Relaxed structures from a DFT study of S on F's site in YOF (R-3m)

They can include metastable forms and reference structures, such as a clean host or a free molecule. Learned potentials proposed many of the starting structures, and made any amorphous part.

A periodic cell (F43O44SY44, charge +4, atomic moments summing to 0.8 μB), relaxed in r2SCAN:
132
Lattice="-1.8981 -1.0959 12.5995 -11.3886 2.1917 -6.2998 3.7962 -10.9587 -6.2998" pbc="T T T"
O -7.623 -8.773 -10.345
O -5.71 -7.673 -8.625
O -7.59 -4.403 -8.573
Y -7.622 -8.782 -8.156
Y -5.654 -5.462 -8.118
Y -3.823 -8.733 -8.018
F -1.912 -9.841 -6.982
F -7.559 -6.664 -7.019
F -3.812 -6.585 -6.989
F -9.484 -3.345 -6.943
F -5.583 -5.328 -5.728
F -9.518 1.133 -5.654
F -3.818 -8.802 -5.595
F -0.034 -8.772 -5.587
F -1.884 -5.528 -5.639
F -7.597 -2.181 -5.589
F -9.472 -5.603 -5.498
Y -7.364 -6.181 -4.903
Y -1.891 -9.869 -4.551
O -8.615 -8.122 -4.59
Y -3.738 -6.587 -4.599
Y 0.014 -6.59 -4.578
Y -9.532 -3.222 -4.568
Y -7.64 0.028 -4.551
Y 1.824 -9.881 -4.509
Y -5.657 -3.161 -4.547
O -5.749 -7.593 -4.125
O -1.895 -7.672 -4.008
O 1.89 -7.667 -3.997
O -3.833 -4.418 -4.003
O -7.559 -4.304 -3.961
O -9.525 -1.077 -4.016
O -5.741 -1.027 -3.963
S -7.874 -8.321 -3.244
O -7.847 -6.862 -2.631
O -5.656 -9.875 -2.252
O -1.886 -9.863 -2.272
O 1.869 -9.866 -2.275
O -3.795 -6.62 -2.305
O 0.006 -6.584 -2.294
O -9.519 -3.257 -2.291
O -1.927 -3.349 -2.288
O -5.699 -3.228 -2.267
O -11.431 -0.008 -2.338
O -3.824 0.016 -2.28
O -7.689 0.052 -2.227
Y -1.865 -7.674 -1.75
Y 1.878 -7.663 -1.764
Y -3.821 -4.398 -1.743
Y -0.011 -4.401 -1.742
Y -7.609 -4.196 -1.684
Y -2.007 -1.182 -1.714
Y -9.559 -1.064 -1.726
Y -5.736 -1.038 -1.691
Y -5.509 -7.742 -1.645
Y -9.745 -7.763 -1.362
F -5.927 -5.601 -0.903
F -3.764 -8.77 -0.666
F 0 -8.767 -0.656
F -7.649 -8.671 -0.676
F -9.363 -5.564 -0.743
F -1.919 -5.503 -0.692
F -7.627 -2.166 -0.687
F -3.829 -2.205 -0.676
F -0.022 -2.158 -0.737
F -9.788 1.252 -0.49
F -5.677 -7.668 0.648
F -3.91 -4.444 0.606
F -1.919 -7.668 0.682
F -0.011 -4.369 0.66
F -7.577 -4.341 0.674
F -9.48 -1.07 0.706
F -5.715 -1.089 0.692
F -1.934 -1.11 0.683
F -9.561 -7.674 0.799
F 0.141 -10.886 0.904
Y -7.59 -8.776 1.742
Y -0.163 -8.682 1.665
Y -5.699 -5.464 1.733
Y -1.941 -5.468 1.702
Y -11.369 -2.236 1.73
Y -3.823 -2.193 1.742
Y -0.046 -2.201 1.691
Y -3.841 -8.763 1.755
Y -9.489 -5.453 1.772
Y -7.572 -2.195 1.773
Y -9.395 1.022 1.773
O -7.588 -6.567 2.245
O -5.715 -9.852 2.294
O -1.947 -9.832 2.294
O -3.81 -6.576 2.283
O -0.028 -6.561 2.272
O -9.479 -3.283 2.321
O -5.689 -3.286 2.313
O -1.948 -3.313 2.256
O -11.433 0.048 2.257
O -7.574 -0.012 2.33
O -3.825 -0.022 2.326
O 0.108 -8.865 3.895
O -3.825 -8.765 4.018
O -5.689 -5.479 3.98
O -1.893 -5.495 3.995
O -11.394 -2.177 4.005
O -7.571 -2.178 4.042
O -3.774 -2.183 4.05
Y -3.797 -6.572 4.549
Y -0.008 -6.565 4.538
Y -1.911 -3.321 4.529
Y -1.964 -9.866 4.562
Y -9.475 -3.284 4.597
Y -5.684 -3.297 4.586
Y -11.396 -0.046 4.58
Y -7.552 -0.032 4.617
Y -3.806 -0.005 4.579
F -1.823 -7.717 5.559
F -3.831 -4.416 5.616
F -0.007 -4.385 5.618
F -7.608 -4.346 5.585
F -9.526 -1.097 5.62
F -0.122 -10.981 5.705
F -1.779 -1.062 5.722
F -5.618 -1.048 5.697
F 0.066 -6.602 6.946
F -1.943 -3.398 6.96
F -5.75 -3.281 6.987
F -7.62 0 6.989
Y -3.843 -4.493 8.025
Y -2.094 -1.434 7.956
Y -5.755 -1.077 8.059
O -1.885 -5.503 8.581
O -3.929 -2.323 8.59
O -2.087 -1.062 10.259

A periodic cell (F43O44SY44, charge +1), relaxed in r2SCAN:
132
Lattice="-1.8981 -1.0959 12.5995 -11.3886 2.1917 -6.2998 3.7962 -10.9587 -6.2998" pbc="T T T"
O -7.602 -8.761 -10.358
O -5.716 -7.69 -8.596
O -7.596 -4.361 -8.597
Y -7.628 -8.774 -8.17
Y -3.813 -8.794 -8.01
Y -5.724 -5.484 -8.005
F -7.751 -6.501 -7.106
F -1.875 -9.888 -6.988
F -3.779 -6.576 -6.965
F -9.503 -3.267 -6.995
F -0.002 -8.77 -5.609
S -6.218 -7.966 -5.632
F -1.883 -5.476 -5.61
F -9.539 -5.404 -5.587
F -7.598 -2.161 -5.618
F -9.488 1.108 -5.632
F -3.692 -8.881 -5.549
F -5.738 -5.332 -5.542
Y -1.859 -9.881 -4.552
Y 1.877 -9.854 -4.597
Y 0.004 -6.566 -4.571
Y -3.721 -6.532 -4.594
Y -9.539 -3.227 -4.566
Y -7.589 0.008 -4.562
Y -7.775 -6.326 -4.494
Y -5.685 -3.242 -4.55
O -5.701 -7.665 -4.034
O -1.887 -7.656 -4.002
O 1.894 -7.662 -4.023
O -3.772 -4.383 -3.996
O -7.635 -4.238 -3.954
O -9.509 -1.073 -4.021
O -5.682 -1.075 -4.002
O -5.659 -9.873 -2.285
O -1.88 -9.851 -2.269
O 1.866 -9.875 -2.345
O -3.851 -6.607 -2.327
O -0.023 -6.556 -2.3
O -7.593 -6.535 -2.283
O -9.525 -3.287 -2.282
O -5.68 -3.285 -2.276
O -1.896 -3.288 -2.282
O -11.428 -0.002 -2.347
O -7.576 -0.018 -2.306
O -3.784 -0.003 -2.281
Y 1.872 -7.649 -1.773
Y -9.501 -1.109 -1.767
Y 0.004 -10.939 -1.725
Y -9.494 -7.666 -1.722
Y -5.705 -7.675 -1.663
Y -1.909 -7.665 -1.735
Y -3.801 -4.388 -1.726
Y -0.003 -4.375 -1.741
Y -7.598 -4.332 -1.688
Y -5.686 -1.09 -1.721
Y -1.906 -1.105 -1.712
F -9.5 0.918 -0.78
F -7.58 -8.755 -0.7
F -3.802 -8.763 -0.67
F 0.018 -8.754 -0.68
F -9.487 -5.467 -0.675
F -5.695 -5.49 -0.672
F -1.928 -5.497 -0.699
F -7.594 -2.197 -0.681
F -3.782 -2.205 -0.673
F 0.006 -2.188 -0.693
F 0.004 -10.972 0.686
F -9.483 -7.664 0.673
F -5.7 -7.677 0.674
F -1.904 -7.681 0.687
F -7.569 -4.391 0.711
F -3.808 -4.401 0.69
F -0.03 -4.38 0.672
F -9.447 -1.173 0.724
F -5.68 -1.132 0.687
F -1.901 -1.097 0.682
Y -7.586 -8.762 1.733
Y -0.031 -8.76 1.731
Y -9.486 -5.476 1.744
Y -1.918 -5.484 1.738
Y -11.392 -2.211 1.73
Y -0.023 -2.201 1.702
Y -3.802 -8.778 1.759
Y -5.689 -5.494 1.768
Y -7.544 -2.258 1.77
Y -3.785 -2.201 1.751
Y -9.365 0.817 1.796
O -11.383 0.034 2.247
O -5.703 -9.858 2.305
O -1.9 -9.862 2.299
O 1.921 -9.868 2.253
O -7.594 -6.585 2.311
O -3.803 -6.592 2.303
O -0.025 -6.57 2.296
O -9.486 -3.291 2.302
O -5.653 -3.31 2.337
O -1.912 -3.303 2.285
O -3.791 -0.019 2.292
O -7.487 -0.1 2.356
O -3.808 -8.786 4.027
O 0.017 -8.775 3.998
O -5.705 -5.497 4.036
O -1.904 -5.475 4.02
O -11.388 -2.164 3.995
O -7.574 -2.218 4.042
O -3.747 -2.163 4.072
Y -1.901 -9.868 4.571
Y -3.8 -6.586 4.571
Y -0.009 -6.579 4.568
Y -9.486 -3.285 4.574
Y -5.677 -3.304 4.603
Y -1.886 -3.301 4.572
Y -11.385 0.003 4.574
Y -7.551 -0.029 4.62
F 0.003 -10.952 5.612
F -1.893 -7.682 5.612
F -7.588 -4.367 5.622
F -3.799 -4.396 5.625
F -0.002 -4.35 5.626
F -9.482 -1.082 5.612
F -5.69 -1.094 5.635
F -1.678 -0.96 5.767
F -0.002 -6.558 6.983
F -5.681 -3.281 7.009
F -1.923 -3.268 6.986
F -7.59 0.005 7.004
Y -3.791 -4.378 8.044
Y -5.695 -1.093 8.051
Y -1.948 -1.12 8.076
O -1.894 -5.47 8.588
O -3.797 -2.191 8.616
O -1.895 -1.091 10.326

A periodic cell (F21O22SY22, charge +1), relaxed in r2SCAN:
66
Lattice="7.5924 -6.5752 0 -7.5924 -2.1917 6.2998 -1.8981 -7.6711 -6.2998" pbc="T T T"
F -0.018 -8.781 -5.65
Y 3.782 -13.138 -4.583
Y -1.842 -9.793 -4.58
Y 1.851 -9.941 -4.527
O -1.899 -7.627 -4.054
O 0.005 -10.985 -3.993
O 3.771 -10.963 -3.984
O 1.76 -7.813 -3.942
O 0.017 -13.151 -2.263
O -1.843 -9.823 -2.313
O 5.701 -9.842 -2.333
O -3.802 -6.57 -2.325
O 0.007 -6.559 -2.339
O 3.731 -6.613 -2.257
O 1.853 -9.887 -2.191
Y -1.911 -7.626 -1.852
Y 0.036 -4.374 -1.802
Y -0.027 -10.981 -1.715
Y 3.823 -10.965 -1.716
Y -3.808 -10.915 -1.726
Y -5.678 -7.698 -1.732
Y 1.821 -7.697 -1.655
Y 5.7 -7.699 -1.719
F -3.878 -8.897 -0.821
F -1.772 -5.334 -0.809
F 0.048 -2.231 -0.767
F -5.713 -12.08 -0.681
F -1.926 -12.026 -0.692
F -7.589 -8.768 -0.686
F 3.806 -8.795 -0.666
F 1.873 -5.455 -0.671
F 1.952 -12.119 -0.645
F -0.208 -8.589 -0.528
F 0.009 -10.942 0.643
F 5.729 -7.642 0.63
F 3.803 -4.407 0.649
F -1.913 -14.228 0.666
F -3.851 -11.035 0.704
F 1.895 -7.674 0.688
F 0.064 -4.288 0.711
F -5.663 -7.774 0.758
S -2.676 -7.228 0.836
F -3.722 -4.374 0.767
Y -5.721 -5.445 1.648
Y -1.903 -12.082 1.726
Y -7.589 -8.759 1.695
Y 3.77 -8.747 1.721
Y 1.934 -5.488 1.749
Y -0.036 -8.751 1.782
Y -1.662 -5.185 1.807
Y -3.948 -9.104 1.855
O -3.668 -6.667 2.125
O -7.581 -6.553 2.242
O -1.917 -9.904 2.286
O 1.846 -9.868 2.259
O 3.807 -6.578 2.288
O 0.049 -6.535 2.302
O -1.861 -3.103 2.325
O -5.562 -5.541 3.885
O -0.014 -8.757 4.021
O -1.899 -5.442 3.992
O -3.856 -2.223 3.971
Y -5.687 -3.316 4.533
Y -3.753 -6.595 4.612
Y 0.019 -6.575 4.581
F -1.903 -7.648 5.582

A periodic cell (F21O22SY22, charge +5), relaxed in HSE06:
66
Lattice="7.5924 -6.5752 0 -7.5924 -2.1917 6.2998 -1.8981 -7.6711 -6.2998" pbc="T T T"
F 0.071 -8.824 -5.69
Y -1.829 -9.764 -4.607
Y 3.821 -13.146 -4.532
Y 1.848 -9.896 -4.523
O -0.022 -10.98 -4.005
O 3.75 -10.953 -4.011
O 1.846 -7.764 -3.95
O -1.846 -7.648 -4.034
O -0.143 -13.257 -2.383
O -5.671 -9.798 -2.266
O -1.894 -9.83 -2.343
O 5.648 -9.813 -2.294
O -3.789 -6.576 -2.305
O 0.028 -6.546 -2.298
O 1.805 -9.884 -2.246
Y -0.076 -10.988 -1.781
Y 3.72 -10.937 -1.808
Y -5.668 -7.627 -1.756
Y -1.871 -7.646 -1.845
Y 5.704 -7.644 -1.75
Y 0.007 -4.356 -1.845
Y -3.771 -10.776 -1.717
Y 1.841 -7.709 -1.699
Y -1.688 -14.366 -1.371
F -2.058 -12.136 -0.776
F -1.885 -5.491 -0.805
F 0.071 -2.206 -0.803
F 1.79 -12.14 -0.733
F -7.449 -8.71 -0.554
F -3.627 -8.715 -0.587
F -0.174 -8.681 -0.557
F 3.728 -8.712 -0.631
F 1.853 -5.517 -0.609
F -0.026 -11.025 0.641
F 5.73 -7.629 0.629
F -3.895 -4.438 0.61
F -3.859 -10.997 0.663
F 3.744 -4.387 0.744
F 0.051 -4.345 0.664
F -1.867 -14.241 0.792
F -5.511 -7.63 0.885
F 1.759 -7.614 0.887
Y -1.919 -4.927 1.262
Y -5.808 -5.496 1.638
Y -3.922 -9.038 1.727
Y 0.126 -9.029 1.696
Y 3.757 -8.634 1.746
Y 1.969 -5.431 1.741
Y -1.964 -12.069 1.761
Y -7.543 -8.766 1.792
O -0.688 -6.836 1.878
O -3.098 -6.831 1.964
O -1.889 -9.83 2.226
O 1.97 -9.957 2.284
O -7.625 -6.536 2.265
O 3.804 -6.516 2.3
O -1.92 -3.144 2.293
S -1.858 -7.1 2.851
O -1.829 -5.79 3.679
O -5.556 -5.63 3.865
O -3.86 -8.726 3.983
O 0.133 -8.694 3.977
Y -5.594 -3.356 4.534
Y -3.969 -6.7 4.853
F -3.629 -4.502 5.435
F -1.888 -7.565 5.644

A periodic cell (F21O22SY22, charge +4, net moment 1 μB), relaxed in HSE06:
66
Lattice="7.5924 -6.5752 0 -7.5924 -2.1917 6.2998 -1.8981 -7.6711 -6.2998" pbc="T T T"
F 0.017 -8.837 -5.688
Y 3.802 -13.143 -4.553
Y -1.833 -9.768 -4.596
Y 1.815 -9.931 -4.513
O -1.873 -7.623 -4.054
O -0.049 -11.005 -3.98
O 3.745 -10.949 -3.999
O 1.791 -7.795 -3.996
O 0.012 -6.53 -2.355
O 0.013 -13.203 -2.273
O -5.661 -9.846 -2.279
O -1.884 -9.798 -2.323
O 5.66 -9.845 -2.333
O -3.787 -6.562 -2.31
O 3.631 -6.576 -2.322
O 1.795 -9.881 -2.226
Y -1.884 -7.622 -1.856
Y -0.004 -4.354 -1.876
Y -0.068 -10.99 -1.757
Y 3.739 -10.941 -1.773
Y -3.77 -10.8 -1.743
Y 1.796 -7.713 -1.699
Y 5.7 -7.698 -1.736
Y -5.638 -7.648 -1.749
Y -1.691 -14.334 -1.593
F -2.074 -12.141 -0.878
F 0.044 -2.186 -0.866
F -1.852 -5.507 -0.76
F 1.875 -12.089 -0.685
F 3.8 -8.798 -0.676
F -7.473 -8.74 -0.622
F -3.68 -8.736 -0.611
F 1.789 -5.533 -0.596
F -0.248 -8.531 -0.492
F 0.09 -4.195 0.545
F -3.837 -11.026 0.644
F -0.059 -10.923 0.631
F 5.731 -7.661 0.634
F -1.891 -14.219 0.665
F 1.908 -7.707 0.734
F -3.772 -4.499 0.759
F 3.727 -4.426 0.791
F -5.524 -7.61 0.898
Y -1.671 -5.079 1.364
Y -5.835 -5.405 1.613
Y -1.962 -12.061 1.732
Y -3.97 -9.083 1.694
Y -7.581 -8.746 1.728
Y 3.798 -8.721 1.731
O -2.898 -7.008 1.73
Y 0.079 -8.792 1.777
Y 1.907 -5.514 1.799
O -7.639 -6.516 2.213
O -0.081 -6.489 2.18
O 1.906 -9.885 2.285
O -1.923 -9.795 2.26
O 3.814 -6.584 2.309
O -1.845 -3.208 2.31
S -2.147 -7.191 3.063
O -2.114 -5.751 3.68
O -5.563 -5.624 3.841
O 0.1 -8.744 4.033
Y -5.621 -3.346 4.536
Y -4.043 -6.702 4.923
F -3.708 -4.505 5.537
F -1.938 -7.586 5.624

A periodic cell (F21O22SY22, charge +3), relaxed in HSE06:
66
Lattice="7.5924 -6.5752 0 -7.5924 -2.1917 6.2998 -1.8981 -7.6711 -6.2998" pbc="T T T"
F 0.006 -8.719 -5.653
Y 3.81 -13.16 -4.566
Y -1.837 -9.734 -4.614
Y 1.875 -9.893 -4.548
O 3.748 -10.994 -3.985
O 0.008 -10.944 -4.047
O 1.88 -7.748 -3.986
O -1.864 -7.613 -4.032
O -0.172 -13.212 -2.466
O -1.86 -9.831 -2.371
O -5.69 -9.784 -2.269
O -3.82 -6.617 -2.306
O 0.041 -6.574 -2.32
O 5.685 -9.997 -2.203
O 1.838 -9.869 -2.238
Y -0.063 -10.978 -1.798
Y 3.739 -11.011 -1.753
Y 5.703 -7.789 -1.754
Y -5.768 -7.626 -1.791
Y -1.878 -7.638 -1.83
Y 0.073 -4.419 -1.797
Y -3.762 -10.821 -1.743
Y 1.894 -7.673 -1.739
F 1.831 -12.147 -0.75
F 0.094 -2.243 -0.78
F -5.753 -12.066 -0.711
F -1.868 -12.041 -0.657
F -7.582 -8.687 -0.691
F 1.948 -5.479 -0.7
F 3.742 -8.722 -0.637
F -1.895 -5.666 -0.561
F -3.473 -8.709 -0.505
F -0.217 -8.688 -0.543
F -3.87 -11.052 0.629
F 0.101 -11.028 0.634
F 5.755 -7.578 0.567
F -1.887 -14.273 0.659
F -3.855 -4.411 0.691
F 0.034 -4.388 0.719
F 3.776 -4.359 0.669
F -5.538 -7.687 0.783
F 1.727 -7.602 0.837
Y 1.987 -5.387 1.642
Y -1.91 -4.96 1.598
Y -1.926 -12.218 1.748
Y -3.84 -9.08 1.696
Y 0.047 -9.053 1.692
Y -7.549 -8.775 1.714
Y 3.731 -8.637 1.731
Y -5.749 -5.507 1.666
O -0.639 -6.775 2.095
O -3.267 -6.72 2.151
O -1.919 -2.976 2.229
O -1.877 -10.16 2.254
O 1.935 -9.916 2.291
O -7.569 -6.591 2.267
O 3.783 -6.511 2.256
S -1.947 -7.498 2.745
O -3.776 -8.776 3.936
O -0.003 -8.751 3.941
O -5.55 -5.583 3.858
O -1.871 -5.207 3.914
Y -5.648 -3.292 4.542
Y -3.713 -6.521 4.651
Y -0.075 -6.543 4.661
F -1.913 -7.54 5.675

A periodic cell (F21O22SY22, charge +2, net moment 1 μB), relaxed in HSE06:
66
Lattice="7.5924 -6.5752 0 -7.5924 -2.1917 6.2998 -1.8981 -7.6711 -6.2998" pbc="T T T"
F 0.041 -8.761 -5.614
Y 3.795 -13.127 -4.571
Y 1.929 -9.854 -4.554
Y -1.875 -9.848 -4.594
O -1.889 -7.655 -4.084
O 3.818 -10.963 -4.022
O 0.036 -10.949 -4.036
O 1.871 -7.684 -3.949
O -0.187 -13.241 -2.46
O 1.935 -9.902 -2.333
O -1.859 -9.844 -2.343
O 5.678 -9.805 -2.3
O -3.801 -6.585 -2.324
O -0.011 -6.605 -2.275
O -5.644 -9.776 -2.199
Y -1.906 -7.662 -1.917
Y 0.007 -10.97 -1.798
Y 3.797 -10.956 -1.755
Y -5.738 -7.625 -1.754
Y -3.742 -10.879 -1.674
Y 1.876 -7.723 -1.703
Y 5.697 -7.653 -1.716
Y -0.026 -4.395 -1.723
F -5.638 -12.058 -0.703
F 1.806 -12.114 -0.747
F -1.855 -12.004 -0.652
F 0.181 -8.948 -0.7
F 1.863 -5.514 -0.65
F -1.913 -5.384 -0.715
F 0 -2.206 -0.657
F -7.592 -8.703 -0.64
F 3.747 -8.744 -0.621
F -3.547 -8.673 -0.537
F -1.906 -14.214 0.677
F -3.81 -10.923 0.724
F -5.659 -7.7 0.716
F 5.683 -7.624 0.664
F -3.871 -4.388 0.66
F 3.799 -4.377 0.675
F 0.062 -11.062 0.776
S -1.581 -7.537 0.838
F 1.826 -7.662 0.881
F -0.051 -4.438 0.856
Y 1.987 -5.395 1.649
Y -7.572 -8.764 1.748
Y -1.907 -12.062 1.761
Y 0.229 -9.101 1.807
Y -3.898 -8.804 1.847
Y 3.805 -8.66 1.776
O -0.526 -6.875 1.846
Y -5.695 -5.567 1.802
Y -2.123 -5.181 1.812
O -1.874 -9.823 2.291
O -7.609 -6.611 2.342
O 3.796 -6.506 2.296
O -1.937 -3.122 2.338
O 2.076 -9.971 2.395
O -3.826 -6.559 2.374
O 0.083 -8.732 3.992
O -1.821 -5.415 3.987
O -3.809 -8.78 4.054
O -5.71 -5.51 4.074
Y -3.797 -6.57 4.583
Y -5.615 -3.303 4.642
Y -0.029 -6.581 4.72
F -1.896 -7.641 5.594

A periodic cell (F21O22SY22, charge +1), relaxed in HSE06:
66
Lattice="7.5924 -6.5752 0 -7.5924 -2.1917 6.2998 -1.8981 -7.6711 -6.2998" pbc="T T T"
F 0.028 -8.764 -5.594
Y 3.771 -13.15 -4.577
Y 1.914 -9.86 -4.565
Y -1.894 -9.834 -4.582
O -1.889 -7.641 -4.067
O -0.005 -10.977 -4.044
O 3.798 -10.984 -4.033
O 1.924 -7.671 -3.984
O -0.169 -13.234 -2.421
O 1.92 -9.903 -2.358
O -1.882 -9.84 -2.343
O 5.674 -9.848 -2.301
O -3.834 -6.617 -2.339
O 0.015 -6.601 -2.31
O -5.658 -9.781 -2.19
Y -1.882 -7.64 -1.867
Y -0.012 -10.967 -1.807
Y 3.784 -10.973 -1.773
Y -5.758 -7.626 -1.759
Y -3.753 -10.859 -1.658
Y 1.879 -7.725 -1.734
Y 5.681 -7.707 -1.71
Y -0.048 -4.409 -1.719
F 1.819 -12.092 -0.752
F 0.124 -8.959 -0.779
F -1.986 -5.374 -0.84
F -5.673 -12.054 -0.68
F -1.86 -12.006 -0.672
F 3.759 -8.77 -0.655
F -7.605 -8.724 -0.655
F 1.847 -5.536 -0.653
F -0.011 -2.198 -0.653
F -3.494 -8.656 -0.507
F -1.918 -14.229 0.644
F -3.797 -10.941 0.704
F -5.644 -7.686 0.684
F 5.664 -7.633 0.677
F -3.866 -4.375 0.676
F 3.762 -4.398 0.676
F 0.059 -11.056 0.76
F 1.836 -7.739 0.803
F -0.106 -4.389 0.764
S -1.349 -7.355 0.876
Y -7.549 -8.773 1.735
Y 1.883 -5.457 1.657
Y -1.912 -12.089 1.758
Y -3.763 -8.775 1.827
Y 3.778 -8.681 1.776
Y -5.704 -5.561 1.802
Y 0.143 -9.106 1.857
Y -2.125 -5.191 1.854
O -0.268 -6.713 2.052
O -1.878 -9.933 2.341
O -7.606 -6.617 2.322
O 3.743 -6.53 2.282
O 2.048 -9.967 2.415
O -3.838 -6.546 2.38
O -1.943 -3.114 2.355
O 0.055 -8.782 4.035
O -1.878 -5.395 4.031
O -3.792 -8.772 4.052
O -5.731 -5.517 4.079
Y -3.825 -6.578 4.605
Y -0.061 -6.602 4.647
Y -5.632 -3.316 4.655
F -1.912 -7.65 5.593

A periodic cell (F21O22SY22, net moment 1 μB), relaxed in HSE06:
66
Lattice="7.5924 -6.5752 0 -7.5924 -2.1917 6.2998 -1.8981 -7.6711 -6.2998" pbc="T T T"
F 0.013 -8.787 -5.639
Y 3.768 -13.128 -4.611
Y -1.887 -9.888 -4.602
Y 1.904 -9.873 -4.564
O -1.916 -7.669 -4.155
O 0.007 -10.958 -4.018
O 3.823 -10.95 -4.049
O 1.809 -7.703 -3.972
O -1.879 -9.853 -2.352
O -3.799 -6.559 -2.373
O 0.023 -13.122 -2.266
O -5.734 -9.873 -2.324
O 1.951 -9.904 -2.344
O 5.688 -9.792 -2.341
O -0.029 -6.57 -2.343
O 3.761 -6.587 -2.249
Y -1.919 -7.673 -1.956
Y 3.818 -10.959 -1.767
Y -5.687 -7.667 -1.768
Y -3.797 -10.906 -1.727
Y 0.026 -10.937 -1.749
Y 1.857 -7.706 -1.72
Y 5.689 -7.646 -1.712
Y -0.033 -4.387 -1.748
F 0.169 -8.857 -0.804
F -3.943 -8.808 -0.846
F 1.939 -12.054 -0.669
F -5.675 -12.047 -0.681
F -1.894 -11.991 -0.683
F 3.772 -8.793 -0.689
F -7.571 -8.748 -0.677
F 1.853 -5.5 -0.671
F -1.907 -5.441 -0.747
F -0.039 -2.206 -0.671
F -1.889 -14.193 0.663
F -3.817 -10.9 0.725
F 0.021 -10.934 0.726
S -1.895 -7.821 0.659
F -5.699 -7.674 0.724
F 1.906 -7.683 0.728
F 5.65 -7.675 0.653
F -3.758 -4.397 0.719
F -0.031 -4.397 0.715
F 3.786 -4.382 0.683
Y -1.894 -12.02 1.711
Y 3.816 -8.772 1.741
Y -7.613 -8.745 1.703
Y -5.696 -5.478 1.761
Y 1.894 -5.467 1.763
Y -3.971 -8.757 1.856
Y 0.172 -8.761 1.856
Y -1.906 -5.428 1.854
O 1.964 -9.908 2.333
O -1.898 -9.774 2.276
O -7.607 -6.564 2.292
O 3.791 -6.569 2.283
O -1.889 -3.246 2.322
O -3.863 -6.54 2.399
O 0.064 -6.536 2.392
O 0.033 -8.774 4.056
O -5.734 -5.481 4.058
O -1.898 -5.457 4.052
Y -3.827 -6.558 4.597
Y 0.024 -6.54 4.592
Y -5.666 -3.306 4.602
F -1.899 -7.661 5.601

A periodic cell (F21O22SY22, charge -1), relaxed in HSE06:
66
Lattice="7.5924 -6.5752 0 -7.5924 -2.1917 6.2998 -1.8981 -7.6711 -6.2998" pbc="T T T"
F 0.023 -8.792 -5.645
Y 3.78 -13.143 -4.612
Y -1.893 -9.886 -4.599
Y 1.913 -9.871 -4.566
O -1.896 -7.671 -4.167
O 0.01 -10.962 -4.019
O 3.82 -10.964 -4.048
O 1.856 -7.702 -3.99
O -1.879 -9.861 -2.357
O 1.952 -9.905 -2.35
O -3.792 -6.573 -2.37
O -0.008 -6.573 -2.351
O 0.034 -13.13 -2.261
O 5.693 -9.843 -2.322
O 3.776 -6.581 -2.236
Y -1.899 -7.675 -1.925
Y 3.825 -10.973 -1.768
Y 0.027 -10.943 -1.754
Y -5.677 -7.676 -1.76
Y -3.798 -10.92 -1.743
Y 1.872 -7.703 -1.739
Y 5.686 -7.687 -1.71
Y -0.03 -4.397 -1.745
F 0.167 -8.867 -0.828
F -3.948 -8.843 -0.849
F -1.899 -5.293 -0.798
F 1.936 -12.057 -0.671
F -5.673 -12.045 -0.681
F -1.891 -12.005 -0.698
F -7.562 -8.753 -0.675
F 3.768 -8.799 -0.687
F 1.862 -5.504 -0.666
F -0.037 -2.209 -0.664
S -1.899 -7.67 0.574
F -1.877 -14.206 0.667
F -3.79 -10.922 0.71
F -0.001 -10.945 0.703
F -5.669 -7.679 0.712
F 1.88 -7.691 0.723
F 5.645 -7.681 0.677
F -3.782 -4.394 0.723
F -0.012 -4.395 0.722
F 3.787 -4.386 0.69
Y -1.887 -12.025 1.745
Y -7.573 -8.752 1.7
Y 3.776 -8.777 1.743
Y -3.823 -8.779 1.837
Y 0.025 -8.783 1.837
Y -5.689 -5.484 1.769
Y 1.887 -5.488 1.769
Y -1.907 -5.445 1.827
O 1.914 -9.905 2.321
O -7.588 -6.572 2.291
O 3.79 -6.576 2.285
O -1.903 -3.234 2.313
O -1.897 -9.907 2.401
O -3.866 -6.538 2.416
O 0.064 -6.534 2.412
O -3.852 -2.211 3.97
O 0.013 -8.767 4.071
O -5.73 -5.472 4.064
O -1.9 -5.464 4.055
Y -3.822 -6.565 4.598
Y 0.019 -6.548 4.596
Y -5.69 -3.3 4.579
F -1.9 -7.659 5.621

A periodic cell (F21O22SY22, charge +5), relaxed in DD-RSH-CAM:
66
Lattice="7.5924 -6.5752 0 -7.5924 -2.1917 6.2998 -1.8981 -7.6711 -6.2998" pbc="T T T"
F 0.071 -8.831 -5.694
Y -1.828 -9.762 -4.609
Y 3.825 -13.143 -4.535
Y 1.846 -9.895 -4.52
O -0.022 -10.978 -4.002
O 3.748 -10.951 -4.009
O -1.843 -7.648 -4.036
O 1.843 -7.766 -3.95
O -0.139 -13.256 -2.389
O -5.674 -9.793 -2.27
O -1.894 -9.828 -2.345
O 5.642 -9.814 -2.294
O -3.786 -6.577 -2.308
O 0.029 -6.545 -2.301
O 1.806 -9.884 -2.247
Y -1.87 -7.646 -1.853
Y -0.075 -10.989 -1.784
Y 3.72 -10.937 -1.81
Y -5.669 -7.625 -1.764
Y 5.705 -7.642 -1.753
Y 0.003 -4.354 -1.847
Y -3.774 -10.764 -1.712
Y 1.841 -7.708 -1.701
Y -1.686 -14.367 -1.37
F -2.062 -12.136 -0.786
F -1.88 -5.486 -0.806
F 0.074 -2.212 -0.812
F 1.786 -12.148 -0.735
F -3.633 -8.723 -0.589
F -0.169 -8.674 -0.554
F 3.716 -8.711 -0.622
F 1.863 -5.516 -0.601
F -7.449 -8.688 -0.542
F -0.021 -11.018 0.639
F 5.735 -7.628 0.627
F -3.891 -4.452 0.604
F -3.865 -10.991 0.664
F 3.74 -4.379 0.739
F 0.047 -4.344 0.668
F -1.869 -14.239 0.789
F -5.504 -7.623 0.913
F 1.757 -7.609 0.915
Y -1.919 -4.924 1.257
Y -5.821 -5.492 1.631
Y -3.925 -9.041 1.731
Y 0.129 -9.032 1.698
Y 3.757 -8.63 1.746
Y 1.983 -5.424 1.735
Y -1.967 -12.068 1.762
Y -7.543 -8.762 1.792
O -0.708 -6.846 1.89
O -3.075 -6.843 1.977
O -1.89 -9.843 2.229
O 1.971 -9.961 2.285
O -7.632 -6.532 2.266
O 3.811 -6.51 2.296
O -1.922 -3.144 2.292
S -1.857 -7.096 2.849
O -1.826 -5.819 3.671
O -5.562 -5.636 3.861
O -3.868 -8.733 3.986
O 0.144 -8.699 3.982
Y -5.595 -3.36 4.534
Y -3.969 -6.701 4.854
F -3.626 -4.503 5.41
F -1.888 -7.565 5.648
